Relaxed structures: Ba2TcO4

In Ba2TcO4, every O atom was replaced by S or Se. Each began in the structure of Ba2TcO4, and the atoms and the lattice relaxed within its symmetry.

Ba2TcS4 (I4/mmm), unstable to distortion according to a learned potential, relaxed in PBEsol (VASP):
{"group": "I4/mmm", "cell": {"a": 4.571, "c": 15.755}, "sites": [["Ba", "4e", 0, 0, 0.3544], ["S", "4c", 0, 0.5, 0], ["S", "4e", 0, 0, 0.1611], ["Tc", "2a", 0, 0, 0]]}

Ba2TcSe4 (I4/mmm), unstable to distortion according to a learned potential, relaxed in PBEsol (VASP):
{"group": "I4/mmm", "cell": {"a": 4.795, "c": 16.438}, "sites": [["Ba", "4e", 0, 0, 0.3541], ["Se", "4c", 0, 0.5, 0], ["Se", "4e", 0, 0, 0.1625], ["Tc", "2a", 0, 0, 0]]}
